Relaxed structures: SrCaTi2O6

In SrCaTi2O6, one O atom in 24 (site 4 of 4) was replaced by P, S or Br. All runs used one cell of 40 atoms, in which the atoms and the lattice relaxed.

SrCaTi2O6 (Pmc21), relaxed in r2SCAN:
{"group": "Pmc2_1", "cell": {"a": 7.713, "b": 5.473, "c": 5.498}, "sites": [["Ca", "2b", 0.5, 0.2449, 0.0484], ["O", "2a", 0, 0.205, 0.5092], ["O", "2b", 0.5, 0.3168, 0.4885], ["O", "4c", 0.2287, 0.4737, 0.2278], ["O", "4c", 0.287, 0.029, 0.7822], ["Sr", "2a", 0, 0.2513, 0.9989], ["Ti", "4c", 0.255, 0.2541, 0.5228]]}

SrCaTi2O6 (Pmc21), relaxed in PBEsol:
{"group": "Pmc2_1", "cell": {"a": 7.68, "b": 5.445, "c": 5.474}, "sites": [["Ca", "2b", 0.5, 0.2444, 0.0499], ["O", "2a", 0, 0.2019, 0.5101], ["O", "2b", 0.5, 0.3202, 0.4878], ["O", "4c", 0.2267, 0.4722, 0.2273], ["O", "4c", 0.2886, 0.03, 0.7847], ["Sr", "2a", 0, 0.2523, 0.9957], ["Ti", "4c", 0.2549, 0.2537, 0.5214]]}

SrCaTi2O6 (Pmc21), relaxed in r2SCAN+D3(BJ):
{"group": "Pmc2_1", "cell": {"a": 7.691, "b": 5.453, "c": 5.473}, "sites": [["Ca", "2b", 0.5, 0.245, 0.0469], ["O", "2a", 0, 0.2041, 0.5099], ["O", "2b", 0.5, 0.3178, 0.4896], ["O", "4c", 0.2282, 0.4732, 0.2285], ["O", "4c", 0.2875, 0.029, 0.7838], ["Sr", "2a", 0, 0.2519, 0.9974], ["Ti", "4c", 0.255, 0.2536, 0.5209]]}

P substituting for O (site 4 of 4) in SrCaTi2O6 (Pmc21), 1 in 24, spin-polarized, relaxed in r2SCAN:
40
Lattice="-0.0002 5.5169 5.5279 0.011 -5.747 5.7552 7.6896 -5.6402 0.1217" pbc="T T T"
Ti 1.955 -1.409 0.174
Ca 4.149 -1.689 2.692
O 3.832 -3.999 2.758
Sr 0.069 -1.575 2.951
Ti 2.001 -4.351 3.142
Ti 5.796 -4.399 3.108
O 7.647 -4.549 3.159
O 5.729 -2.78 4.228
P 2.47 -0.146 4.21
O 5.784 -8.396 4.321
O 5.391 0.091 4.274
O 2.29 -5.691 4.358
O 5.429 -5.608 4.444
O 1.777 -3.058 4.451
O 7.631 -1.312 5.566
O 7.66 -6.876 5.667
Sr 0.119 1.257 5.742
Sr 7.643 -10.076 5.883
O 3.848 -7.413 5.924
Ti 5.85 -7.206 5.857
Ca 3.859 -4.492 5.893
Ti 5.771 -1.68 5.866
Ti 2.017 -1.672 5.975
Ca 4.027 1.401 5.973
O 3.818 -2.027 6.129
O 1.983 -5.63 6.991
O 1.748 2.743 6.978
O 1.35 -2.982 7.137
O 6.105 -2.989 7.056
O 5.607 -0.178 7.144
O 5.953 -8.577 7.151
O 5.581 -5.799 7.246
O 1.974 -0.276 7.237
O 3.82 -3.915 8.237
Ti 1.975 -4.134 8.494
O 7.641 -4.603 8.697
Ti 5.716 -4.452 8.67
Ca 3.898 -1.563 8.717
Sr 7.653 -7.175 8.75
O 1.835 -2.818 9.804

P substituting for O (site 4 of 4) in SrCaTi2O6 (Pmc21), 1 in 24, spin-polarized, relaxed in PBEsol:
40
Lattice="-0.0023 5.5032 5.5126 0.009 -5.6884 5.695 7.6503 -5.6042 0.0963" pbc="T T T"
Ti 1.941 -1.395 0.163
O 3.815 -3.957 2.722
Ca 4.13 -1.667 2.665
Sr 0.073 -1.547 2.925
O 7.618 -4.529 3.132
Ti 5.773 -4.354 3.055
Ti 1.983 -4.301 3.089
O 5.711 -2.749 4.19
P 2.484 -0.129 4.179
O 5.76 -8.331 4.265
O 2.29 -5.645 4.312
O 5.324 0.089 4.254
O 5.389 -5.569 4.394
O 1.757 -3.013 4.405
O 7.592 -1.268 5.517
O 7.628 -6.791 5.592
Sr 0.125 1.282 5.693
Sr 7.602 -9.99 5.798
Ti 5.817 -7.133 5.78
Ca 3.836 -4.44 5.826
Ti 5.732 -1.642 5.808
O 3.829 -7.364 5.875
Ti 1.996 -1.634 5.924
Ca 4.002 1.417 5.935
O 3.797 -1.997 6.077
O 1.97 -5.563 6.929
O 6.083 -2.95 7.004
O 1.718 2.739 6.959
O 5.942 -8.508 7.085
O 1.313 -2.934 7.077
O 5.573 -0.148 7.093
O 5.544 -5.736 7.173
O 1.962 -0.238 7.185
O 3.801 -3.842 8.159
Ti 1.966 -4.076 8.421
O 7.594 -4.559 8.635
Ti 5.681 -4.389 8.584
Ca 3.876 -1.503 8.644
Sr 7.614 -7.098 8.656
O 1.811 -2.767 9.743

P substituting for O (site 4 of 4) in SrCaTi2O6 (Pmc21), 1 in 24, spin-polarized, relaxed in r2SCAN+D3(BJ):
40
Lattice="-0.0025 5.5113 5.5183 0.0064 -5.6923 5.6964 7.6574 -5.6086 0.0922" pbc="T T T"
Ti 1.946 -1.39 0.159
O 3.819 -3.975 2.73
Ca 4.118 -1.672 2.658
Sr 0.062 -1.545 2.917
O 7.622 -4.524 3.121
Ti 5.777 -4.353 3.053
Ti 1.981 -4.301 3.088
O 5.709 -2.758 4.2
P 2.472 -0.134 4.178
O 5.76 -8.347 4.272
O 2.273 -5.656 4.306
O 5.366 0.087 4.257
O 5.404 -5.573 4.393
O 1.777 -3.028 4.419
O 7.601 -1.283 5.534
O 7.631 -6.804 5.593
Sr 0.116 1.294 5.699
Sr 7.601 -9.995 5.795
Ti 5.819 -7.133 5.781
Ca 3.837 -4.425 5.81
Ti 5.732 -1.636 5.81
O 3.831 -7.358 5.864
Ti 1.995 -1.631 5.929
Ca 4.002 1.425 5.931
O 3.799 -1.985 6.082
O 1.975 -5.565 6.926
O 6.072 -2.946 7.008
O 1.745 2.748 6.971
O 5.933 -8.512 7.089
O 1.319 -2.932 7.084
O 5.581 -0.147 7.099
O 5.553 -5.74 7.178
O 1.966 -0.238 7.189
O 3.803 -3.848 8.166
Ti 1.964 -4.076 8.424
O 7.604 -4.54 8.623
Ti 5.681 -4.388 8.587
Ca 3.876 -1.497 8.641
Sr 7.611 -7.093 8.659
O 1.815 -2.776 9.75

S substituting for O (site 4 of 4) in SrCaTi2O6 (Pmc21), 1 in 24, relaxed in r2SCAN:
40
Lattice="0.0057 5.4695 5.51 0.0147 -5.7295 5.768 7.6813 -5.6057 0.1431" pbc="T T T"
Ti 1.952 -1.445 0.203
O 2.204 -0.168 1.493
O 7.651 -4.479 2.874
O 3.837 -3.958 2.906
Sr 0.057 -1.469 2.907
Ti 5.771 -4.309 3.115
Ca 3.997 -1.596 3.094
Ti 1.941 -4.298 3.152
O 1.688 -2.825 4.199
O 5.928 -2.793 4.225
O 5.496 0.048 4.265
O 5.972 -8.402 4.369
S 2.297 0.079 4.425
O 5.574 -5.574 4.458
O 2.162 -5.5 4.532
O 3.856 -7.434 5.666
O 3.855 -2.058 5.696
O 7.678 -1.304 5.713
Sr 7.575 -10.004 5.872
Sr 7.644 -4.366 5.864
Ti 2.005 -1.67 5.938
Ti 5.739 -1.639 5.89
Ti 5.782 -7.182 5.966
O 7.671 -6.92 5.968
Ca 3.84 -4.479 5.993
Ca 3.953 1.392 6.072
O 1.831 2.522 6.815
O 1.678 -3.233 6.883
O 6.007 -2.971 7.081
O 5.488 -0.221 7.129
O 5.836 -8.574 7.201
O 5.467 -5.809 7.26
O 2.201 -0.507 7.359
O 3.863 -3.886 8.34
O 7.682 -4.651 8.537
Ti 1.951 -4.15 8.495
Sr 7.615 -7.141 8.696
Ti 5.693 -4.394 8.712
Ca 3.873 -1.539 8.82
O 1.766 -2.751 9.646

Br substituting for O (site 4 of 4) in SrCaTi2O6 (Pmc21), 1 in 24, relaxed in r2SCAN:
40
Lattice="0.018 5.481 5.474 -0.0037 -5.7738 5.7627 7.7189 -5.6129 0.1549" pbc="T T T"
Ti 1.944 -1.471 0.128
O 1.892 -0.118 1.563
O 3.87 -4.119 2.804
Sr 0.114 -1.55 2.945
Ca 3.996 -1.784 2.998
Ti 1.95 -4.417 3.065
Ti 5.803 -4.43 3.101
O 7.708 -4.441 3.19
O 5.552 -0.179 3.975
O 5.547 -5.854 4.224
O 1.991 -2.763 4.21
O 5.697 -3.034 4.458
Br 2.558 0.167 4.535
O 2.122 -5.503 4.568
O 0.02 -1.335 5.511
O 7.698 -1.448 5.57
Sr 7.579 -10.152 5.809
Ca 3.928 -4.509 5.798
Ti 5.844 -7.141 5.907
Sr 7.682 -4.305 5.885
Ti 1.928 -1.792 5.896
Ti 5.741 -1.663 5.899
O 3.867 -7.214 5.954
Ca 4.202 1.675 6.007
O 3.825 -1.981 6.091
O 1.894 2.541 6.791
O 1.42 -3.196 6.942
O 5.736 0.023 6.87
O 5.775 -5.546 6.971
O 6.057 -2.783 7.282
O 5.898 -8.379 7.363
O 1.947 -0.501 7.381
O 3.826 -4.071 8.155
Ti 1.894 -4.271 8.34
O 0.013 1.109 8.517
Ti 5.685 -4.477 8.623
Ca 3.84 -1.694 8.63
Sr 7.658 -7.228 8.767
O 1.956 -2.78 9.663
O 5.725 -3.178 10.077

Br substituting for O (site 4 of 4) in SrCaTi2O6 (Pmc21), 1 in 24, relaxed in PBEsol:
40
Lattice="0.0233 5.4707 5.4655 -0.0072 -5.6925 5.6832 7.6842 -5.561 0.1209" pbc="T T T"
Ti 1.934 -1.449 0.104
O 1.871 -0.116 1.567
O 3.855 -4.047 2.757
Ca 3.968 -1.702 2.876
Sr 0.1 -1.511 2.895
Ti 1.939 -4.342 2.984
Ti 5.786 -4.344 3.043
O 7.684 -4.4 3.183
O 5.523 -0.163 3.977
O 5.488 -5.778 4.175
O 1.973 -2.714 4.166
O 5.674 -2.978 4.411
O 2.131 -5.447 4.51
Br 2.579 0.197 4.51
O 0.021 -1.269 5.436
O 7.673 -1.399 5.514
Sr 7.554 -10.036 5.694
Ca 3.929 -4.422 5.694
Ti 5.823 -7.039 5.808
Sr 7.655 -4.227 5.811
Ti 1.911 -1.743 5.828
Ti 5.706 -1.597 5.819
O 3.853 -7.139 5.944
Ca 4.205 1.694 5.968
O 3.803 -1.933 6.05
O 5.726 0.062 6.832
O 1.865 2.539 6.779
O 5.758 -5.472 6.904
O 1.359 -3.118 6.883
O 6.034 -2.728 7.209
O 5.908 -8.298 7.269
O 1.936 -0.441 7.317
O 3.805 -3.993 8.055
Ti 1.884 -4.192 8.254
Ti 5.663 -4.374 8.528
Ca 3.822 -1.607 8.526
O 7.692 -4.42 8.597
Sr 7.627 -7.1 8.654
O 1.966 -2.697 9.579
O 5.695 -3.081 9.983

Br substituting for O (site 4 of 4) in SrCaTi2O6 (Pmc21), 1 in 24, relaxed in r2SCAN+D3(BJ):
40
Lattice="0.0263 5.4776 5.4734 -0.0083 -5.6859 5.6776 7.6956 -5.5583 0.1156" pbc="T T T"
Ti 1.938 -1.447 0.091
O 1.91 -0.134 1.591
O 3.86 -4.046 2.777
Ca 3.937 -1.66 2.825
Sr 0.084 -1.503 2.883
Ti 1.941 -4.339 2.977
Ti 5.796 -4.319 3.034
O 7.7 -4.386 3.157
O 5.531 -0.153 4
O 5.517 -5.761 4.183
O 1.97 -2.701 4.159
O 5.702 -2.969 4.411
O 2.123 -5.435 4.517
Br 2.571 0.211 4.528
O 7.693 -1.389 5.535
O 0.019 -1.278 5.457
Sr 7.554 -10.016 5.689
Ca 3.932 -4.398 5.681
Ti 5.827 -7.026 5.794
Sr 7.66 -4.213 5.81
Ti 1.918 -1.741 5.821
Ti 5.707 -1.583 5.809
O 3.859 -7.134 5.925
O 3.812 -1.93 6.039
Ca 4.214 1.694 5.973
O 1.888 2.541 6.782
O 5.758 -5.485 6.922
O 1.392 -3.127 6.869
O 5.725 0.056 6.852
O 6.03 -2.725 7.203
O 5.909 -8.306 7.261
O 1.951 -0.437 7.329
O 3.816 -3.985 8.061
Ti 1.896 -4.188 8.253
Ti 5.67 -4.359 8.526
Ca 3.847 -1.583 8.519
Sr 7.63 -7.089 8.64
O 7.705 -4.406 8.588
O 1.969 -2.679 9.575
O 5.705 -3.064 9.978
